Relaxed structures: MnTiO2Br2

In MnTiO2Br2, every O atom was replaced by S or Se. Each began in the structure of MnTiO2Br2, and the atoms and the lattice relaxed within its symmetry.

MnTiS2Br2 (Pmm2), spin-polarized, relaxed in LDA (CP2K):
{"group": "Pmm2", "cell": {"a": 3.463, "b": 4.746, "c": 7.403}, "sites": [["Br", "1a", 0, 0, 0.64], ["Br", "1d", 0.5, 0.5, 0.3566], ["Mn", "1b", 0, 0.5, 0.1082], ["S", "1a", 0, 0, 0.1135], ["S", "1d", 0.5, 0.5, 0.8892], ["Ti", "1c", 0.5, 0, 0.8925]]}
